Tetragonal Sr3CaCu2 from first principles

This crystal was modelled from Sr3CaZn2 (P4/mmm) by replacing Zn by Cu.

Structure relaxed by r2SCAN in our DFT code. Relaxed separately: the hybrid HSE06 (our DFT code).

Computing times, on virtual CPUs of a shared AMD EPYC server
Method | k-points | One run
r2SCAN (our DFT code) | 10×10×3 | 41 s on 1 CPU
r2SCAN+D4 (our DFT code) | 10×10×3 | 40 s on 1 CPU
HSE06 (our DFT code) | 8×8×3 | 49 s on 6 CPUs
One run is the wall time to compute the 6-atom cell from scratch, at fixed geometry with those k-points, plus any analysis of its bands, orbitals and charges, which differs between methods.

The plasma energy is the unscreened one, from the bands' slopes on the Fermi surface, which was sampled on a fine grid of its own, and not on the k-mesh. It is not the plasmon's energy, which is shifted by transitions between bands. Among metals that have been measured, Drude fits to optical data mostly come within 10% of such values for simple and noble metals. They are up to about 40% lower for transition metals and their compounds, and lower still for strongly correlated ones. The mean over directions is a root mean square. The resistivity is only the part that phonons cause in a perfect, ordered crystal, by the Boltzmann equation with harmonic phonons and no thermal expansion. In tests, half of 74 compounds measured 1.1 to 2 times r2SCAN's value, or 1.2 to 2.1 times PBEsol's, in part from their defects. A quarter measured more, carbides often several times as much, and a few about a third less than was computed. The mean over directions is the inverse of the mean conductivity, and is near a polycrystal's value. HSE06 tends to make a metal's bands too wide and its moments too large, so a GGA is often nearer to measurement.

The crystal is tetragonal (P4/mmm). Its primitive cell in POSCAR format:
Sr3CaCu2
1.0
3.8101 0 0
0 3.8101 0
0 0 13.8276
Ca Cu Sr
1 2 3
Direct
0.5 0.5 0.5
0.5 0.5 0.1371
0.5 0.5 0.8629
0 0 0
0 0 0.2675
0 0 0.7325

Property | r2SCAN | HSE06
Formation energy (eV/atom) | 0.068 | 0.041
Volume per atom (Å³) | 33.46 | 35.21
Resistivity from phonons at 300 K (mean over directions), in μΩ cm | 27.0 | n/a
Drude plasma energy (mean over directions), in eV | 3.88 | n/a

It has no band gap in r2SCAN. It has none in HSE06 either. LDA in the program VASP disagrees on the volume per atom, giving 29.96 Å³.

At 0 K, r2SCAN finds no imaginary vibration in a supercell of 108 atoms. In r2SCAN it is unstable against its elements.